Relaxed structures: SnGeSi2Se8

One point defect at a time was put into SnGeSi2Se8: Se vacancy (site 3 of 4); Sn vacancy. The perfect cell has 48 atoms. Its lattice was held, and the atoms relaxed.

SnGeSi2Se8 (C2), relaxed in r2SCAN+D3(BJ)-ATM:
{"group": "C2", "cell": {"a": 8.315, "b": 9.553, "c": 8.323, "beta": 90.03}, "sites": [["Ge", "2a", 0, 0.0046, 0], ["Se", "4c", 0.0096, 0.6275, 0.7665], ["Se", "4c", 0.0174, 0.1329, 0.2445], ["Se", "4c", 0.2356, 0.861, 0.5156], ["Se", "4c", 0.2463, 0.8784, 0.9879], ["Si", "4c", 0.2428, 0.75, 0.7569], ["Sn", "2b", 0, 0.4959, 0.5]]}

A neutral Se vacancy (site 3 of 4) in SnGeSi2Se8 (C2), 48-atom cell, relaxed in HSE06:
47
Lattice="-8.528 0 -8.5382 8.5437 0 -8.5539 -8.5359 -9.4835 0.0078" pbc="T T T"
Ge -8.472 -9.415 -17.069
Se -8.316 -8.195 -15.031
Si -6.325 -7.074 -14.973
Se -4.033 -3.429 -15.04
Si -2.03 -2.331 -15.007
Se -6.37 -5.963 -12.979
Se -2.03 -1.302 -12.976
Sn -4.248 -0.054 -12.787
Se -2.144 -6.097 -12.696
Sn -8.587 -4.712 -12.713
Se 2.216 -1.336 -12.722
Se -3.852 -8.67 -10.916
Si -2.103 -7.237 -10.734
Si 2.12 -2.334 -10.688
Se -8.78 -8.253 -10.562
Se -12.714 -8.247 -10.584
Si -10.759 -7.104 -10.595
Se -4.464 -3.521 -10.574
Se 0.169 -3.493 -10.632
Si -6.448 -2.378 -10.564
Se -8.403 -3.525 -10.469
Se -2.251 -6.048 -8.765
Se -10.754 -5.87 -8.679
Se 2.014 -1.153 -8.721
Ge -4.272 -4.802 -8.585
Se -6.435 -1.143 -8.649
Ge -8.583 -9.458 -8.52
Ge 4.271 -4.661 -8.526
Se -6.329 -5.989 -8.424
Se 6.52 -1.097 -8.389
Se 2.192 -5.798 -8.339
Se -2.174 -1.073 -8.333
Se -12.915 -8.207 -6.558
Se -4.411 -8.324 -6.478
Se -8.367 -8.247 -6.487
Si -6.353 -7.156 -6.461
Se -4.223 -3.565 -6.52
Se -8.639 -3.508 -6.5
Si -2.434 -2.163 -6.332
Se -0.359 -3.056 -6.12
Sn -3.934 -0.428 -4.659
Se -6.337 -6.069 -4.468
Sn -8.523 -4.757 -4.284
Se -2.221 -6.052 -4.077
Se 2.089 -1.348 -4.054
Se -8.571 -8.177 -2.009
Se -4.437 -3.46 -2.022

A neutral Se vacancy (site 3 of 4) in SnGeSi2Se8 (C2), 48-atom cell, relaxed in PBEsol:
47
Lattice="-8.3003 0 -8.307 8.3043 0 -8.311 -8.3023 -9.4762 0.002" pbc="T T T"
Se -8.145 -8.171 -14.553
Se -3.974 -3.411 -14.561
Si -1.964 -2.317 -14.585
Si -6.139 -7.066 -14.548
Se -6.105 -5.971 -12.544
Se -1.893 -1.301 -12.545
Se -2.184 -6.079 -12.406
Sn -8.343 -4.725 -12.36
Se 2.061 -1.305 -12.412
Sn -4.129 -0.056 -12.426
Se -3.827 -8.634 -10.547
Si -2.056 -7.216 -10.441
Si 2.052 -2.327 -10.386
Se -8.487 -8.251 -10.338
Si -10.472 -7.102 -10.31
Se -4.307 -3.521 -10.344
Si -6.293 -2.374 -10.282
Se -12.435 -8.239 -10.215
Se 0.104 -3.494 -10.248
Se -8.257 -3.508 -10.116
Se -2.127 -6.033 -8.465
Se -10.386 -5.856 -8.399
Se 2.023 -1.164 -8.405
Se -6.204 -1.133 -8.368
Ge -8.35 -9.461 -8.285
Ge 0.05 -9.385 -8.299
Se -6.234 -6.006 -8.252
Ge -4.171 -4.805 -8.343
Ge 4.163 -4.643 -8.292
Se -2.174 -1.109 -8.18
Se 6.269 -1.076 -8.196
Se 2.073 -5.783 -8.145
Se -12.499 -8.211 -6.461
Se -4.239 -8.312 -6.366
Se -8.336 -3.501 -6.4
Si -6.193 -7.16 -6.275
Se -4.194 -3.567 -6.273
Se -8.217 -8.243 -6.241
Si -2.37 -2.197 -6.169
Se -0.295 -3.111 -6.054
Sn -3.817 -0.43 -4.52
Se -6.112 -6.069 -4.281
Sn -8.307 -4.744 -4.167
Se -2.216 -6.071 -4.036
Se 1.969 -1.359 -4.014
Se -4.261 -3.455 -2.053
Se -8.272 -8.149 -2.031

A neutral Se vacancy (site 3 of 4) in SnGeSi2Se8 (C2), 48-atom cell, relaxed in r2SCAN:
47
Lattice="-8.4747 0 -8.4812 8.4819 0 -8.4884 -8.4783 -9.5058 0.0036" pbc="T T T"
Se -8.278 -8.21 -14.909
Si -6.278 -7.097 -14.86
Se -4.023 -3.436 -14.914
Si -2.017 -2.335 -14.896
Se -6.301 -5.997 -12.858
Se -1.995 -1.302 -12.864
Sn -4.221 -0.05 -12.697
Se -2.166 -6.096 -12.613
Sn -8.525 -4.738 -12.632
Se 2.172 -1.321 -12.633
Se -3.874 -8.648 -10.809
Si -2.104 -7.239 -10.649
Si 2.101 -2.337 -10.608
Se -12.65 -8.265 -10.488
Se -8.708 -8.274 -10.51
Si -10.692 -7.122 -10.523
Se -4.432 -3.529 -10.517
Se 0.152 -3.502 -10.524
Si -6.418 -2.38 -10.498
Se -8.383 -3.515 -10.397
Se -2.217 -6.041 -8.681
Se -10.664 -5.883 -8.608
Se 2.02 -1.158 -8.636
Se -6.384 -1.144 -8.581
Ge -8.523 -9.484 -8.465
Ge 0.048 -9.431 -8.471
Ge -4.253 -4.812 -8.525
Ge 4.243 -4.669 -8.463
Se -6.308 -6.013 -8.388
Se 2.157 -5.805 -8.278
Se -2.172 -1.093 -8.305
Se 6.452 -1.094 -8.333
Se -4.372 -8.339 -6.456
Se -12.812 -8.235 -6.532
Se -4.219 -3.572 -6.456
Se -8.565 -3.515 -6.478
Se -8.336 -8.271 -6.426
Si -6.318 -7.176 -6.417
Si -2.404 -2.197 -6.309
Se -0.338 -3.118 -6.139
Sn -3.894 -0.429 -4.608
Se -6.281 -6.082 -4.425
Sn -8.472 -4.763 -4.253
Se -2.224 -6.075 -4.067
Se 2.056 -1.348 -4.046
Se -8.512 -8.199 -2.024
Se -4.391 -3.469 -2.032

A neutral Se vacancy (site 3 of 4) in SnGeSi2Se8 (C2), 48-atom cell, relaxed in r2SCAN+D3(BJ)-ATM:
47
Lattice="-8.3131 0 -8.3209 8.3171 0 -8.3249 -8.3151 -9.553 0.002" pbc="T T T"
Se -8.145 -8.251 -14.593
Si -6.149 -7.136 -14.567
Se -3.973 -3.454 -14.598
Si -1.974 -2.345 -14.605
Se -6.141 -6.035 -12.57
Se -1.922 -1.305 -12.582
Sn -4.137 -0.043 -12.454
Se -2.169 -6.112 -12.395
Sn -8.356 -4.765 -12.4
Se 2.091 -1.309 -12.41
Se -3.842 -8.668 -10.571
Si -2.069 -7.266 -10.443
Si 2.059 -2.347 -10.401
Se -12.437 -8.297 -10.259
Se -8.509 -8.317 -10.343
Si -10.484 -7.157 -10.327
Se -4.326 -3.546 -10.346
Se 0.121 -3.523 -10.279
Si -6.301 -2.386 -10.302
Se -8.269 -3.508 -10.189
Se -2.141 -6.059 -8.483
Se -10.422 -5.912 -8.421
Ge -4.176 -4.835 -8.359
Se -6.234 -1.15 -8.392
Se 2.014 -1.167 -8.435
Ge -8.361 -9.539 -8.308
Ge 0.046 -9.475 -8.308
Se -6.218 -6.055 -8.266
Ge 4.168 -4.691 -8.301
Se -2.155 -1.124 -8.192
Se 6.297 -1.099 -8.192
Se 2.087 -5.832 -8.132
Se -4.263 -8.375 -6.367
Se -12.53 -8.281 -6.435
Se -8.368 -3.534 -6.383
Se -8.216 -8.321 -6.274
Si -6.207 -7.215 -6.296
Se -4.174 -3.592 -6.3
Si -2.356 -2.222 -6.196
Se -0.303 -3.174 -6.085
Sn -3.806 -0.427 -4.509
Se -6.136 -6.113 -4.313
Sn -8.315 -4.784 -4.166
Se -2.207 -6.107 -4.025
Se 1.988 -1.347 -4.002
Se -8.325 -8.249 -2.024
Se -4.276 -3.487 -2.03

A neutral Sn vacancy in SnGeSi2Se8 (C2), 48-atom cell, spin-polarized, relaxed in HSE06:
{"group": "C2", "cell": {"a": 17.072, "b": 18.967, "c": 12.068, "beta": 134.91}, "sites": [["Ge", "2a", 0, 0.5071, 0], ["Ge", "2a", 0, 0.9966, 0], ["Ge", "4c", 0.242, 0.7486, 0.9945], ["Se", "4c", 0.0731, 0.0621, 0.5061], ["Se", "4c", 0.0972, 0.3229, 0.4619], ["Se", "4c", 0.1007, 0.4405, 0.2342], ["Se", "4c", 0.1061, 0.9331, 0.2383], ["Se", "4c", 0.11, 0.7963, 0.9855], ["Se", "4c", 0.1124, 0.8146, 0.472], ["Se", "4c", 0.1163, 0.1886, 0.2226], ["Se", "4c", 0.1262, 0.9208, 0.769], ["Se", "4c", 0.127, 0.1867, 0.7677], ["Se", "4c", 0.1276, 0.4451, 0.7599], ["Se", "4c", 0.1288, 0.0596, 0.0173], ["Se", "4c", 0.142, 0.5752, 0.5217], ["Se", "4c", 0.1424, 0.5614, 0.0321], ["Se", "4c", 0.1427, 0.6853, 0.7578], ["Se", "4c", 0.1482, 0.3276, 0.0063], ["Se", "4c", 0.1659, 0.6712, 0.2802], ["Si", "4c", 0.01, 0.8669, 0.7697], ["Si", "4c", 0.018, 0.3837, 0.7672], ["Si", "4c", 0.2216, 0.1217, 0.7354], ["Si", "4c", 0.2378, 0.1272, 0.2378], ["Sn", "2b", 0, 0.5107, 0.5], ["Sn", "4c", 0.2353, 0.2525, 0.4835]]}

A neutral Sn vacancy in SnGeSi2Se8 (C2), 48-atom cell, spin-polarized, relaxed in PBEsol:
{"group": "C2", "cell": {"a": 16.605, "b": 18.952, "c": 11.743, "beta": 134.96}, "sites": [["Ge", "2a", 0, 0.5068, 0], ["Ge", "2a", 0, 0.9961, 0], ["Ge", "4c", 0.2402, 0.7472, 0.9964], ["Se", "4c", 0.0731, 0.0565, 0.502], ["Se", "4c", 0.0981, 0.3234, 0.4705], ["Se", "4c", 0.106, 0.7955, 0.9903], ["Se", "4c", 0.1079, 0.1892, 0.2146], ["Se", "4c", 0.1091, 0.8166, 0.4782], ["Se", "4c", 0.1094, 0.4393, 0.2419], ["Se", "4c", 0.1113, 0.9338, 0.2475], ["Se", "4c", 0.1177, 0.1846, 0.7606], ["Se", "4c", 0.1292, 0.0599, 0.011], ["Se", "4c", 0.1357, 0.6858, 0.749], ["Se", "4c", 0.1358, 0.4462, 0.7703], ["Se", "4c", 0.1389, 0.9228, 0.7831], ["Se", "4c", 0.1408, 0.5622, 0.0218], ["Se", "4c", 0.1428, 0.5761, 0.5144], ["Se", "4c", 0.1509, 0.3278, 0.0139], ["Se", "4c", 0.1587, 0.6715, 0.2698], ["Si", "4c", 0.0144, 0.8682, 0.772], ["Si", "4c", 0.0168, 0.3842, 0.7653], ["Si", "4c", 0.2203, 0.1201, 0.7349], ["Si", "4c", 0.2367, 0.1277, 0.2374], ["Sn", "2b", 0, 0.5109, 0.5], ["Sn", "4c", 0.2382, 0.2532, 0.4852]]}

A neutral Sn vacancy in SnGeSi2Se8 (C2), 48-atom cell, spin-polarized, relaxed in r2SCAN:
{"group": "C2", "cell": {"a": 16.957, "b": 19.012, "c": 11.99, "beta": 134.95}, "sites": [["Ge", "2a", 0, 0.5067, 0], ["Ge", "2a", 0, 0.9965, 0], ["Ge", "4c", 0.2424, 0.7489, 0.9946], ["Se", "4c", 0.0746, 0.0605, 0.507], ["Se", "4c", 0.099, 0.323, 0.4662], ["Se", "4c", 0.1043, 0.4402, 0.2371], ["Se", "4c", 0.1079, 0.9336, 0.2412], ["Se", "4c", 0.1103, 0.798, 0.9864], ["Se", "4c", 0.1115, 0.815, 0.4743], ["Se", "4c", 0.1142, 0.188, 0.2218], ["Se", "4c", 0.1254, 0.187, 0.7657], ["Se", "4c", 0.1281, 0.9223, 0.7691], ["Se", "4c", 0.129, 0.0596, 0.0156], ["Se", "4c", 0.129, 0.4443, 0.7623], ["Se", "4c", 0.141, 0.5616, 0.0273], ["Se", "4c", 0.1413, 0.6856, 0.7557], ["Se", "4c", 0.1425, 0.5747, 0.5203], ["Se", "4c", 0.1454, 0.3266, 0.0061], ["Se", "4c", 0.1625, 0.6711, 0.2755], ["Si", "4c", 0.0107, 0.8684, 0.7682], ["Si", "4c", 0.0159, 0.3834, 0.7651], ["Si", "4c", 0.2227, 0.1213, 0.7375], ["Si", "4c", 0.2373, 0.1271, 0.2376], ["Sn", "2b", 0, 0.5101, 0.5], ["Sn", "4c", 0.237, 0.2522, 0.4853]]}

A neutral Sn vacancy in SnGeSi2Se8 (C2), 48-atom cell, spin-polarized, relaxed in r2SCAN+D3(BJ)-ATM:
{"group": "C2", "cell": {"a": 16.63, "b": 19.106, "c": 11.762, "beta": 134.96}, "sites": [["Ge", "2a", 0, 0.5066, 0], ["Ge", "2a", 0, 0.9966, 0], ["Ge", "4c", 0.2428, 0.7491, 0.995], ["Se", "4c", 0.0753, 0.0591, 0.5059], ["Se", "4c", 0.1009, 0.3231, 0.4719], ["Se", "4c", 0.1092, 0.44, 0.2413], ["Se", "4c", 0.11, 0.7991, 0.9887], ["Se", "4c", 0.1109, 0.8154, 0.4784], ["Se", "4c", 0.1111, 0.9344, 0.246], ["Se", "4c", 0.1111, 0.1873, 0.2203], ["Se", "4c", 0.1219, 0.1873, 0.7618], ["Se", "4c", 0.1291, 0.0598, 0.0123], ["Se", "4c", 0.1322, 0.4431, 0.7662], ["Se", "4c", 0.1324, 0.9237, 0.7722], ["Se", "4c", 0.138, 0.6857, 0.752], ["Se", "4c", 0.1393, 0.5623, 0.0207], ["Se", "4c", 0.1425, 0.5739, 0.5167], ["Se", "4c", 0.1436, 0.3257, 0.0085], ["Se", "4c", 0.157, 0.6715, 0.2685], ["Si", "4c", 0.0114, 0.8694, 0.7673], ["Si", "4c", 0.0142, 0.3829, 0.7637], ["Si", "4c", 0.2237, 0.1212, 0.7391], ["Si", "4c", 0.2373, 0.1269, 0.2379], ["Sn", "2b", 0, 0.5089, 0.5], ["Sn", "4c", 0.2389, 0.2519, 0.4875]]}
